Relaxed structures: MgCdZn8Te10

One point defect at a time was put into MgCdZn8Te10: Zn vacancy (site 2 of 8); Te vacancy (site 6 of 10); Te vacancy (site 7 of 10). The perfect cell has 40 atoms. Its lattice was held, and the atoms relaxed.

A neutral Zn vacancy (site 2 of 8) in MgCdZn8Te10 (P1), 40-atom cell, spin-polarized, relaxed in r2SCAN:
39
Lattice="0.5342 4.3766 -7.544 -0.5342 4.3766 7.544 17.9934 -2.1883 -0.0118" pbc="T T T"
Cd 0.607 4.371 -7.535
Zn 14.638 2.188 -5.301
Te 17.286 2.185 -5.082
Zn 7.519 4.377 -4.585
Te 10.186 4.377 -4.341
Mg 0.321 2.187 -3.781
Te 3.119 2.184 -3.574
Zn 10.912 2.146 -3.055
Te 13.581 2.179 -2.851
Zn 3.92 4.379 -2.261
Te 6.552 4.379 -2.069
Zn 14.366 -0.001 -1.528
Zn 14.33 4.378 -1.53
Te 17.015 -0.002 -1.381
Te 16.987 4.379 -1.379
Zn 7.243 2.14 -0.732
Zn 7.242 6.619 -0.729
Te 9.917 2.192 -0.574
Te 9.917 6.563 -0.574
Cd 0.059 4.382 0.009
Te 2.891 -0.004 0.201
Te 2.877 4.377 0.206
Zn 10.675 0 0.742
Zn 10.645 4.378 0.787
Te 13.337 -0.001 0.927
Te 13.318 4.376 0.937
Zn 3.697 2.186 1.53
Zn 3.701 6.564 1.53
Te 6.309 2.244 1.739
Te 6.313 6.505 1.744
Zn 14.1 2.187 2.242
Te 16.747 2.189 2.464
Te 9.539 4.377 3.189
Mg -0.224 2.188 3.768
Te 2.576 2.193 3.97
Zn 10.376 2.232 4.488
Te 13.045 2.198 4.692
Zn 3.431 4.375 5.286
Te 6.049 4.379 5.403

A neutral Zn vacancy (site 2 of 8) in MgCdZn8Te10 (P1), 40-atom cell, spin-polarized, relaxed in PBEsol:
39
Lattice="0.5318 4.3442 -7.4782 -0.532 4.3443 7.4782 17.8582 -2.1726 -0.0158" pbc="T T T"
Zn 14.522 2.17 -5.259
Te 17.15 2.168 -5.05
Zn 7.45 4.344 -4.567
Te 10.101 4.344 -4.304
Mg 0.341 2.17 -3.751
Te 3.127 2.168 -3.54
Zn 10.82 2.108 -3.048
Te 13.469 2.161 -2.83
Zn 3.905 4.348 -2.234
Te 6.518 4.347 -2.049
Zn 14.256 -0.002 -1.519
Zn 14.209 4.345 -1.52
Te 16.887 -0.005 -1.367
Te 16.851 4.349 -1.363
Zn 7.183 2.111 -0.72
Zn 7.183 6.583 -0.718
Te 9.839 2.177 -0.574
Te 9.838 6.51 -0.574
Cd 0.085 -0.006 0.008
Cd 0.056 4.351 0.008
Te 2.883 -0.002 0.201
Te 2.854 4.346 0.206
Zn 10.585 -0.001 0.732
Zn 10.548 4.344 0.803
Te 13.229 -0.002 0.916
Te 13.202 4.343 0.927
Zn 3.688 2.173 1.513
Zn 3.693 6.516 1.512
Te 6.282 2.271 1.748
Te 6.286 6.414 1.751
Zn 13.983 2.172 2.219
Te 16.61 2.171 2.434
Te 9.368 4.344 3.152
Mg -0.205 2.171 3.739
Te 2.585 2.179 3.939
Zn 10.285 2.236 4.43
Te 12.933 2.182 4.647
Zn 3.431 4.344 5.247
Te 6.034 4.346 5.309

A neutral Te vacancy (site 6 of 10) in MgCdZn8Te10 (P1), 40-atom cell, relaxed in r2SCAN:
39
Lattice="0.5342 4.3766 -7.544 -0.5342 4.3766 7.544 17.9934 -2.1883 -0.0118" pbc="T T T"
Zn 14.685 2.19 -5.351
Te 17.34 2.218 -5.164
Zn 7.531 4.454 -4.56
Te 10.174 4.383 -4.352
Te 3.066 2.185 -3.61
Zn 10.931 2.189 -3.032
Te 13.595 2.185 -2.907
Te 6.554 4.374 -2.032
Zn 4.011 3.959 -1.929
Te 17.155 4.377 -1.762
Zn 14.477 4.373 -1.658
Zn 14.378 0.005 -1.583
Te 17.005 0.003 -1.405
Zn 7.295 6.563 -0.682
Zn 7.234 2.193 -0.562
Te 9.951 6.562 -0.583
Te 9.905 2.192 -0.548
Cd 17.982 2.303 -0.143
Cd 17.976 6.453 -0.141
Te 2.785 0.028 0.284
Te 2.784 4.343 0.287
Zn 10.713 0.002 0.745
Zn 10.775 4.375 0.724
Te 13.443 4.372 0.836
Te 13.358 0.001 0.885
Zn 3.658 6.563 1.429
Te 6.266 6.564 1.75
Te 5.97 2.191 1.796
Zn 2.787 2.183 2.248
Zn 14.168 2.183 2.188
Te 16.818 2.162 2.378
Zn 7.018 4.299 2.978
Te 9.67 4.37 3.172
Mg 0.261 2.187 3.426
Mg 17.683 4.38 3.707
Zn 10.449 2.188 4.493
Te 13.095 2.193 4.634
Te 6.037 4.382 5.51
Zn 3.49 4.795 5.617

A neutral Te vacancy (site 6 of 10) in MgCdZn8Te10 (P1), 40-atom cell, relaxed in PBEsol:
39
Lattice="0.5318 4.3442 -7.4782 -0.532 4.3443 7.4782 17.8582 -2.1726 -0.0158" pbc="T T T"
Zn 14.576 2.181 -5.3
Te 17.215 2.245 -5.104
Zn 7.456 4.414 -4.514
Te 10.081 4.353 -4.315
Te 3.034 2.167 -3.598
Zn 10.835 2.173 -3.002
Te 13.483 2.173 -2.879
Te 6.491 4.347 -2.015
Zn 3.949 3.953 -1.939
Te 17.049 4.344 -1.785
Zn 14.265 0.008 -1.57
Zn 14.388 4.339 -1.643
Te 16.87 0.003 -1.375
Zn 7.241 6.513 -0.676
Zn 7.149 2.18 -0.571
Te 9.877 6.51 -0.577
Te 9.81 2.178 -0.538
Cd 17.824 2.302 -0.136
Cd 17.818 6.389 -0.133
Te 2.748 0.041 0.286
Te 2.746 4.298 0.291
Zn 10.621 0.003 0.738
Zn 10.705 4.339 0.718
Te 13.359 4.335 0.833
Te 13.247 0.002 0.877
Zn 3.611 6.514 1.407
Te 6.205 6.514 1.733
Te 5.886 2.176 1.786
Zn 2.941 2.167 2.188
Zn 14.07 2.157 2.175
Te 16.702 2.106 2.375
Zn 6.952 4.274 2.958
Te 9.589 4.335 3.141
Mg 0.415 2.169 3.382
Mg 17.527 4.35 3.666
Zn 10.368 2.17 4.452
Te 12.995 2.174 4.596
Te 5.982 4.346 5.463
Zn 3.436 4.733 5.541

A neutral Te vacancy (site 7 of 10) in MgCdZn8Te10 (P1), 40-atom cell, relaxed in r2SCAN:
39
Lattice="0.5342 4.3766 -7.544 -0.5342 4.3766 7.544 17.9934 -2.1883 -0.0118" pbc="T T T"
Zn 14.713 2.188 -5.3
Te 17.372 2.181 -5.212
Zn 7.612 4.375 -4.569
Te 10.216 4.376 -4.272
Te 3.133 2.187 -3.718
Zn 10.963 2.111 -3.04
Te 13.611 2.18 -2.848
Zn 3.764 4.379 -2.368
Te 6.475 4.374 -2.098
Zn 14.395 -0.002 -1.527
Zn 14.324 4.379 -1.504
Te 17.034 0 -1.437
Te 16.982 4.378 -1.431
Te 9.979 2.196 -0.509
Te 9.964 6.563 -0.507
Zn 7.441 2.64 -0.398
Zn 7.431 6.11 -0.398
Te 3.056 0 -0.19
Cd 0.037 4.386 -0.033
Te 2.857 4.38 0.125
Zn 10.709 0 0.84
Te 13.359 -0.002 0.937
Zn 10.636 4.382 0.967
Te 13.302 4.381 0.98
Zn 3.569 2.08 1.352
Zn 3.575 6.676 1.351
Te 6.195 2.212 1.805
Te 6.194 6.538 1.808
Zn 14.113 2.189 2.265
Te 16.749 2.186 2.434
Te 9.362 4.38 3.329
Zn 6.165 4.374 3.626
Mg -0.222 2.173 3.717
Mg -0.201 6.57 3.703
Te 2.587 2.194 3.827
Zn 10.404 2.267 4.51
Te 13.042 2.197 4.715
Zn 3.979 4.375 4.828
Cd -0.328 4.367 7.403

A neutral Te vacancy (site 7 of 10) in MgCdZn8Te10 (P1), 40-atom cell, relaxed in PBEsol:
39
Lattice="0.5318 4.3442 -7.4782 -0.532 4.3443 7.4782 17.8582 -2.1726 -0.0158" pbc="T T T"
Zn 14.61 2.169 -5.255
Te 17.252 2.159 -5.188
Zn 7.542 4.343 -4.547
Te 10.13 4.343 -4.232
Te 3.15 2.151 -3.674
Zn 10.868 2.098 -3.01
Te 13.5 2.16 -2.829
Zn 3.734 4.349 -2.348
Te 6.418 4.341 -2.098
Zn 14.282 -0.002 -1.515
Zn 14.189 4.346 -1.487
Te 16.902 0.003 -1.427
Te 16.832 4.345 -1.419
Te 9.905 2.178 -0.502
Te 9.886 6.518 -0.501
Zn 7.374 2.612 -0.412
Zn 7.361 6.074 -0.412
Te 3.042 -0.001 -0.212
Cd 0.029 4.359 -0.032
Te 2.825 4.349 0.125
Zn 10.627 0 0.836
Te 13.257 -0.005 0.929
Zn 10.52 4.352 0.958
Te 13.175 4.35 0.979
Zn 3.536 2.062 1.333
Zn 3.544 6.63 1.332
Te 6.143 2.21 1.793
Te 6.144 6.474 1.797
Zn 13.995 2.174 2.243
Te 16.611 2.168 2.409
Te 9.237 4.348 3.313
Zn 6.237 4.341 3.609
Mg -0.203 2.154 3.69
Mg -0.172 6.518 3.672
Te 2.6 2.199 3.805
Zn 10.306 2.247 4.474
Te 12.927 2.184 4.671
Zn 4.028 4.342 4.786
Cd -0.319 4.333 7.317
